InBiTeSe (P3m1)

InBiTeSe was modelled from InBiTe2 (R-3m) by making a 3 + 3 superlattice of Te and Se (0001) planes ({111} on the underlying cubic axes).

r2SCAN: meta-GGA DFT (VASP), gave the structure
HSE06: hybrid DFT (VASP), relaxed for itself
PBEsol: plane-wave DFT (VASP), relaxed for itself
PET-OMAD-S+D3(BJ): machine-learned potential, relaxed for itself

Computing times, on virtual CPUs of a shared Intel Xeon server
Method | k-points | One run
r2SCAN (VASP) | 7×7×1 | 7.2 min on 1 CPU
PBEsol (VASP) | 7×7×1 | 3.1 min on 1 CPU
HSEsol (VASP) | 4×4×1 | 6 min on 6 CPUs
HSE06 (VASP) | 4×4×1 | 4.4 min on 16 CPUs
PET-OMAD-S+D3(BJ) | n/a | under 1 s on 1 CPU
One run is the wall time to compute the 12-atom cell from scratch, at fixed geometry with those k-points, plus any analysis of its bands, orbitals and charges, which differs between methods. Semilocal runs correct the energies, forces and stresses of HSE06 (VASP) for a coarse k-mesh, and a single run's time leaves them out.

Spin-orbit coupling is left out of the properties listed below, though the crystal holds Bi and Te. The HSE06 k-mesh is coarse, which can put its gap about 0.1 eV off.

The crystal is trigonal (P3m1). Its primitive cell in extended XYZ format, in Å:
12
Lattice="2.2088 -3.8257 0 -4.4175 0 0 0 0 -22.0827" pbc="T T T"
In -2.209 -1.275 -17.99
In 0 -2.55 -3.733
In 0 0 -11.112
Se 0 0 -16.29
Se 0 -2.55 -9.348
Se -2.209 -1.275 -13.064
Te -2.209 -1.275 -1.783
Te 0 -2.55 -20.115
Te 0 0 -5.859
Bi 0 0 -21.94
Bi -2.209 -1.275 -7.688
Bi 0 -2.55 -14.616

At 0 K, PBEsol finds no imaginary vibration at the zone centre.

Property | r2SCAN | HSE06 | PBEsol | PET-OMAD-S+D3(BJ)
Band gap (eV) | 0.02 | 0.14 | 0.00 | n/a
Formation energy (eV/atom) | −0.351 | −0.327 | −0.302 | −0.293
Volume per atom (Å³) | 31.10 | 31.12 | 29.55 | 27.88
Bulk modulus (GPa) | 33 | n/a | 41 | 45
Shear modulus (GPa) | 22 | n/a | 24 | 17
Debye temperature from elasticity (K) | 183 | n/a | 193 | 161